Relaxed structures: LaAg

In LaAg, every Ag atom was replaced by Li, Cu, Zn or Au. Each began in the structure of LaAg, and the atoms and the lattice relaxed within its symmetry.

LaLi (Pm-3m), unstable to distortion according to a learned potential, relaxed in PBEsol (VASP):
{"group": "Pm-3m", "cell": {"a": 3.811}, "sites": [["La", "1b", 0.5, 0.5, 0.5], ["Li", "1a", 0, 0, 0]]}

LaCu (Pm-3m), unstable to distortion according to a learned potential, relaxed in PBEsol (VASP):
{"group": "Pm-3m", "cell": {"a": 3.59}, "sites": [["Cu", "1a", 0, 0, 0], ["La", "1b", 0.5, 0.5, 0.5]]}

LaCu (Pm-3m), held on the lattice of LaAg, relaxed in PBEsol (VASP):
{"group": "Pm-3m", "cell": {"a": 3.751}, "sites": [["Cu", "1a", 0, 0, 0], ["La", "1b", 0.5, 0.5, 0.5]]}
